Relaxed structures: Hf4TiC2N3

One point defect at a time was put into Hf4TiC2N3: N vacancy (site 1 of 3); Ti-on-Hf antisite (site 1 of 4); Ti-on-Hf antisite (site 3 of 4). The perfect cell has 30 atoms. Its lattice was held, and the atoms relaxed.

Hf4TiC2N3 (Cm), relaxed in r2SCAN:
{"group": "Cm", "cell": {"a": 5.558, "b": 3.209, "c": 13.112, "beta": 98.12}, "sites": [["C", "2a", 0.1014, 0, 0.3042], ["C", "2a", 0.1973, 0.5, 0.092], ["Hf", "2a", 0.2037, 0, 0.611], ["Hf", "2a", 0.3002, 0.5, 0.401], ["Hf", "2a", 0.3993, 0, 0.1976], ["Hf", "2a", 0.4978, 0.5, 0.993], ["N", "2a", 0.003, 0.5, 0.5088], ["N", "2a", 0.2967, 0, 0.8901], ["N", "2a", 0.4019, 0.5, 0.7059], ["Ti", "2a", 0.0988, 0.5, 0.7964]]}

Hf4TiC2N3 (Cm), relaxed in PBEsol:
{"group": "Cm", "cell": {"a": 5.523, "b": 3.189, "c": 13.026, "beta": 98.12}, "sites": [["C", "2a", 0.3026, 0, 0.9078], ["C", "2a", 0.3988, 0.5, 0.6963], ["Hf", "2a", 0.0024, 0, 0.0076], ["Hf", "2a", 0.1007, 0.5, 0.8024], ["Hf", "2a", 0.1995, 0, 0.5983], ["Hf", "2a", 0.2964, 0.5, 0.3893], ["N", "2a", 0.0977, 0, 0.2931], ["N", "2a", 0.2035, 0.5, 0.1104], ["N", "2a", 0.4971, 0, 0.4915], ["Ti", "2a", 0.4012, 0, 0.2033]]}

A neutral N vacancy (site 1 of 3) in Hf4TiC2N3 (Cm), 30-atom cell, relaxed in r2SCAN:
29
Lattice="-4.8137 -2.7792 0 0 -5.5584 0 1.6046 0.9264 12.9805" pbc="T T T"
Hf -3.208 -5.558 0.086
Hf -0.002 -5.556 0.083
Hf -1.603 -2.782 0.083
N -3.215 -7.409 1.431
N -1.597 -4.628 1.43
N -0.001 -1.859 1.431
Ti -3.206 -3.702 2.638
Ti -1.6 -0.926 2.638
Ti -0.006 -3.709 2.675
N -3.201 -5.553 3.814
N -1.611 -2.775 3.815
N 0 -0.008 3.815
Hf -1.649 -4.658 5.055
Hf -3.163 -1.88 5.052
Hf 0 -1.799 5.052
N -1.605 -6.484 6.386
N -3.209 -3.706 6.386
Hf -3.143 -5.52 7.772
Hf -1.672 -2.741 7.773
Hf -0.001 -0.077 7.773
C -1.606 -4.633 9.027
C -3.208 -1.854 9.027
C -0.001 -1.851 9.027
Hf -3.209 -3.706 10.421
Hf -0.001 -3.706 10.384
Hf -1.605 -0.926 10.421
C -3.209 -5.558 11.787
C -1.605 -2.779 11.787
C 0 0 11.787

A neutral N vacancy (site 1 of 3) in Hf4TiC2N3 (Cm), 30-atom cell, relaxed in PBEsol:
29
Lattice="-4.783 -2.7615 0 0 -5.523 0 1.5943 0.9205 12.8954" pbc="T T T"
Hf -3.188 -5.523 0.093
Hf -0.002 -5.521 0.09
Hf -1.593 -2.764 0.09
N -3.194 -7.361 1.428
N -1.588 -4.599 1.427
N -0.001 -1.847 1.428
Ti -3.186 -3.679 2.614
Ti -1.591 -0.92 2.614
Ti -0.004 -3.684 2.656
N -3.185 -5.521 3.782
N -1.597 -2.759 3.783
N 0.001 -0.003 3.783
Hf -1.645 -4.632 5.018
Hf -3.137 -1.871 5.015
Hf 0 -1.781 5.015
N -1.595 -6.443 6.347
N -3.189 -3.683 6.347
Hf -3.123 -5.485 7.717
Hf -1.661 -2.724 7.717
Hf -0.001 -0.076 7.717
C -1.596 -4.604 8.971
C -3.187 -1.843 8.971
C -0.001 -1.839 8.971
Hf -0.001 -3.682 10.32
Hf -3.189 -3.682 10.356
Hf -1.595 -0.92 10.356
C -3.189 -5.523 11.707
C -1.594 -2.762 11.706
C 0 0 11.706

A neutral Ti-on-Hf antisite (site 1 of 4) in Hf4TiC2N3 (Cm), 30-atom cell, relaxed in r2SCAN:
30
Lattice="-4.8137 -2.7792 0 0 -5.5584 0 1.6046 0.9264 12.9805" pbc="T T T"
Hf -3.209 -5.558 0.129
Hf -1.604 -2.779 0.129
N -1.569 -4.652 1.404
N -3.245 -1.874 1.405
N 0 -1.812 1.404
Ti 0 -3.851 2.601
Ti -3.335 -3.633 2.601
Ti -1.478 -0.853 2.601
N -3.209 -5.558 3.823
N -1.604 -2.78 3.823
N 0 0 3.831
Hf -1.583 -4.645 5.05
Hf -3.232 -1.866 5.05
Hf -0.001 -1.827 5.05
N -3.209 -3.706 6.375
N -0.001 -3.706 6.375
N -1.604 -0.926 6.375
Hf -3.209 -5.559 7.785
Hf -1.605 -2.779 7.785
Hf 0.001 0.001 7.806
C -1.604 -4.633 9.047
C -3.21 -1.853 9.044
C 0 -1.852 9.047
Hf -3.209 -3.71 10.433
Hf -0.003 -3.703 10.433
Hf -1.602 -0.925 10.433
C -3.209 -5.596 11.816
C -1.637 -2.76 11.816
C 0.033 0.019 11.818
Ti -3.21 -1.853 12.926

A neutral Ti-on-Hf antisite (site 1 of 4) in Hf4TiC2N3 (Cm), 30-atom cell, relaxed in PBEsol:
30
Lattice="-4.783 -2.7615 0 0 -5.523 0 1.5943 0.9205 12.8954" pbc="T T T"
Hf -3.188 -5.523 0.131
Hf -1.594 -2.761 0.131
N -1.559 -4.622 1.4
N -3.224 -1.862 1.4
N 0.001 -1.8 1.4
Ti 0 -3.785 2.59
Ti -3.278 -3.63 2.59
Ti -1.505 -0.869 2.588
N -3.189 -5.523 3.771
N -1.594 -2.762 3.771
N 0 0 3.778
Hf -1.58 -4.611 5.016
Hf -3.204 -1.85 5.017
Hf -0.001 -1.825 5.016
N -3.189 -3.683 6.337
N -0.001 -3.682 6.337
N -1.594 -0.92 6.337
Hf -3.189 -5.524 7.725
Hf -1.595 -2.761 7.725
Hf 0.001 0 7.739
C -1.594 -4.603 8.995
C -3.189 -1.841 8.993
C 0 -1.84 8.995
Hf -3.188 -3.686 10.368
Hf -0.003 -3.679 10.368
Hf -1.591 -0.919 10.368
C -3.189 -5.562 11.739
C -1.628 -2.742 11.739
C 0.035 0.02 11.741
Ti -3.188 -1.84 12.876

A neutral Ti-on-Hf antisite (site 3 of 4) in Hf4TiC2N3 (Cm), 30-atom cell, relaxed in r2SCAN:
30
Lattice="-4.8137 -2.7792 0 0 -5.5584 0 1.6046 0.9264 12.9805" pbc="T T T"
Hf 0 0 0.036
Hf -3.209 -5.558 0.093
Hf -1.604 -2.779 0.093
N -1.586 -4.642 1.423
N -3.228 -1.864 1.424
N 0.001 -1.832 1.423
Ti 0.001 -3.795 2.644
Ti -3.286 -3.66 2.644
Ti -1.527 -0.882 2.643
N -3.21 -5.558 3.841
N -1.605 -2.78 3.841
N 0 0 3.845
Hf -1.576 -4.649 5.083
Hf -3.239 -1.87 5.083
Hf -0.001 -1.819 5.083
N -3.214 -3.704 6.389
N -0.001 -3.711 6.389
N -1.6 -0.924 6.389
Hf -3.209 -5.559 7.752
Hf -1.605 -2.779 7.752
Ti 0 0 7.872
C -1.572 -4.651 9.004
C -3.243 -1.872 9
C 0 -1.815 9.004
Hf -3.208 -3.708 10.39
Hf -0.001 -3.703 10.39
Hf -1.603 -0.926 10.39
C -3.209 -5.556 11.772
C -1.602 -2.78 11.772
C -0.002 -0.001 11.772

A neutral Ti-on-Hf antisite (site 3 of 4) in Hf4TiC2N3 (Cm), 30-atom cell, relaxed in PBEsol:
30
Lattice="-4.783 -2.7615 0 0 -5.523 0 1.5943 0.9205 12.8954" pbc="T T T"
Hf -3.187 -5.523 0.093
Hf -1.594 -2.76 0.093
Hf 0 0 0.075
N -1.589 -4.605 1.422
N -3.194 -1.844 1.423
N 0 -1.835 1.422
Ti -3.212 -3.67 2.629
Ti -0.001 -3.708 2.629
Ti -1.571 -0.907 2.628
N -3.189 -5.523 3.798
N -1.594 -2.762 3.798
N 0 0 3.794
Hf -1.578 -4.612 5.048
Hf -3.205 -1.851 5.048
Hf 0 -1.822 5.048
N -3.201 -3.675 6.358
N 0 -3.696 6.358
N -1.582 -0.913 6.358
Hf -3.189 -5.523 7.693
Hf -1.595 -2.762 7.693
Ti -0.001 0 7.791
C -1.56 -4.622 8.947
C -3.223 -1.861 8.946
C 0 -1.802 8.947
Hf -3.187 -3.683 10.324
Hf 0 -3.68 10.324
Hf -1.595 -0.921 10.324
C -3.189 -5.522 11.692
C -1.594 -2.762 11.692
C -0.001 0 11.691
